Relaxed structures: Sn2Ge5Si5

Shear strain was applied to Sn2Ge5Si5 between [010] and [001]. The strain is the decrease of the right angle between them, in hundredths of a radian. Indices refer to the conventional cell of the ordered crystal (Cm). Only the atoms relaxed in the strained cells.

Sn2Ge5Si5 (P1), relaxed in PW91 (SIESTA):
12
Lattice="4.1082 0 0 0 -8.2476 -0.0012 -2.0541 2.0995 -8.7042" pbc="T T T"
Si 0 -6.143 -7.309
Sn 0 -2.013 -7.293
Si 2.054 -6.073 -5.946
Ge 2.054 -2.148 -5.701
Sn 2.054 0.084 -4.37
Ge 2.054 -4.184 -4.285
Si 0 -4.111 -2.846
Ge 0 -0.006 -2.773
Ge 0 -6.164 -1.453
Si 0 -2.063 -1.427
Ge 2.054 -6.276 -0.054
Si 2.054 -1.952 -0.072

Sn2Ge5Si5 (P1), +0.75% shear strain between [010] and [001], relaxed in r2SCAN (VASP):
12
Lattice="4.0399 0.016 0.0005 -0.0321 -8.1088 -0.0024 -2.0127 2.0549 -8.5682" pbc="T T T"
Si -0.024 -6.031 -7.201
Sn -0.011 -1.988 -7.17
Si 1.996 -5.958 -5.85
Ge 2.009 -2.11 -5.606
Sn 2.02 0.088 -4.299
Ge 2.003 -4.106 -4.219
Si -0.016 -4.05 -2.808
Ge 0 -0.001 -2.728
Ge -0.024 -6.063 -1.433
Si -0.007 -2.027 -1.41
Ge 1.995 -6.157 -0.064
Si 2.013 -1.915 -0.066

Sn2Ge5Si5 (P1), +0.75% shear strain between [010] and [001], relaxed in PBEsol (VASP) (doubtful: it relaxed to a cell whose proportions differ from the given one's by over 8%):
12
Lattice="4.0359 0.0152 0.0006 -0.0307 -8.099 0.0023 -2.0114 2.0577 -8.5473" pbc="T T T"
Si -0.023 -6.02 -7.177
Sn -0.01 -1.977 -7.153
Si 1.996 -5.946 -5.834
Ge 2.007 -2.106 -5.587
Sn 2.018 0.095 -4.292
Ge 2.003 -4.102 -4.203
Si -0.015 -4.045 -2.796
Ge -0.001 -0.002 -2.719
Ge -0.023 -6.054 -1.424
Si -0.006 -2.027 -1.406
Ge 1.993 -6.151 -0.059
Si 2.012 -1.912 -0.068

Sn2Ge5Si5 (P1), +0.75% shear strain between [010] and [001], relaxed in PW91 (SIESTA):
12
Lattice="4.1097 0.0164 0.0029 -0.0329 -8.2477 -0.0033 -2.0525 2.0892 -8.7037" pbc="T T T"
Si -0.028 -6.146 -7.309
Sn -0.019 -2.015 -7.292
Si 2.028 -6.066 -5.945
Ge 2.034 -2.141 -5.7
Sn 2.057 0.091 -4.368
Ge 2.036 -4.177 -4.284
Si -0.018 -4.111 -2.846
Ge 0.001 -0.007 -2.772
Ge -0.027 -6.164 -1.454
Si -0.006 -2.063 -1.427
Ge 2.027 -6.268 -0.054
Si 2.049 -1.944 -0.071

Sn2Ge5Si5 (P1), +1.5% shear strain between [010] and [001], relaxed in r2SCAN (VASP):
12
Lattice="4.0399 0.0311 0.0005 -0.0626 -8.1088 -0.0024 -2.005 2.0473 -8.5682" pbc="T T T"
Si -0.046 -6.031 -7.201
Sn -0.02 -1.988 -7.17
Si 1.975 -5.951 -5.85
Ge 2 -2.102 -5.606
Sn 2.02 0.095 -4.299
Ge 1.988 -4.098 -4.219
Si -0.031 -4.05 -2.808
Ge 0 -0.001 -2.728
Ge -0.048 -6.063 -1.432
Si -0.013 -2.027 -1.41
Ge 1.971 -6.149 -0.064
Si 2.007 -1.908 -0.066

Sn2Ge5Si5 (P1), +1.5% shear strain between [010] and [001], relaxed in PBEsol (VASP) (doubtful: it relaxed to a cell whose proportions differ from the given one's by over 8%):
12
Lattice="4.0359 0.0304 0.0006 -0.0611 -8.099 0.0022 -2.0036 2.0502 -8.5473" pbc="T T T"
Si -0.044 -6.02 -7.177
Sn -0.02 -1.977 -7.153
Si 1.974 -5.938 -5.834
Ge 1.997 -2.098 -5.587
Sn 2.018 0.102 -4.292
Ge 1.987 -4.094 -4.203
Si -0.03 -4.045 -2.796
Ge -0.001 -0.002 -2.72
Ge -0.047 -6.054 -1.424
Si -0.012 -2.027 -1.406
Ge 1.969 -6.143 -0.059
Si 2.006 -1.904 -0.068

Sn2Ge5Si5 (P1), +1.5% shear strain between [010] and [001], relaxed in PW91 (SIESTA):
12
Lattice="4.1097 0.0318 0.0029 -0.0639 -8.2477 -0.0033 -2.0446 2.0815 -8.7037" pbc="T T T"
Si -0.05 -6.146 -7.309
Sn -0.029 -2.015 -7.292
Si 2.006 -6.058 -5.945
Ge 2.024 -2.133 -5.7
Sn 2.055 0.099 -4.368
Ge 2.022 -4.17 -4.284
Si -0.032 -4.111 -2.846
Ge -0.001 -0.007 -2.772
Ge -0.05 -6.164 -1.454
Si -0.012 -2.064 -1.427
Ge 2.004 -6.261 -0.054
Si 2.043 -1.936 -0.071

Sn2Ge5Si5 (P1), +2.25% shear strain between [010] and [001], relaxed in r2SCAN (VASP):
12
Lattice="4.0399 0.0463 0.0005 -0.093 -8.1088 -0.0024 -1.9972 2.0398 -8.5682" pbc="T T T"
Si -0.067 -6.031 -7.201
Sn -0.029 -1.988 -7.17
Si 1.954 -5.943 -5.85
Ge 1.99 -2.095 -5.606
Sn 2.02 0.103 -4.299
Ge 1.974 -4.091 -4.219
Si -0.046 -4.05 -2.808
Ge 0 -0.001 -2.728
Ge -0.072 -6.063 -1.432
Si -0.02 -2.027 -1.41
Ge 1.947 -6.142 -0.064
Si 2.001 -1.9 -0.066

Sn2Ge5Si5 (P1), +2.25% shear strain between [010] and [001], relaxed in PBEsol (VASP) (doubtful: it relaxed to a cell whose proportions differ from the given one's by over 8%):
12
Lattice="4.0359 0.0455 0.0006 -0.0915 -8.099 0.0022 -1.9959 2.0426 -8.5473" pbc="T T T"
Si -0.065 -6.02 -7.177
Sn -0.029 -1.976 -7.153
Si 1.953 -5.93 -5.834
Ge 1.987 -2.091 -5.588
Sn 2.019 0.11 -4.292
Ge 1.972 -4.087 -4.203
Si -0.046 -4.045 -2.796
Ge -0.001 -0.002 -2.72
Ge -0.071 -6.054 -1.424
Si -0.018 -2.027 -1.406
Ge 1.945 -6.136 -0.059
Si 2 -1.896 -0.068

Sn2Ge5Si5 (P1), +2.25% shear strain between [010] and [001], relaxed in PW91 (SIESTA):
12
Lattice="4.1097 0.0472 0.0029 -0.0948 -8.2477 -0.0033 -2.0368 2.0738 -8.7037" pbc="T T T"
Si -0.073 -6.146 -7.309
Sn -0.035 -2.014 -7.292
Si 1.983 -6.05 -5.946
Ge 2.018 -2.126 -5.699
Sn 2.055 0.107 -4.369
Ge 2.005 -4.163 -4.284
Si -0.049 -4.112 -2.846
Ge -0.001 -0.006 -2.772
Ge -0.073 -6.164 -1.453
Si -0.02 -2.064 -1.428
Ge 1.98 -6.253 -0.054
Si 2.036 -1.928 -0.072
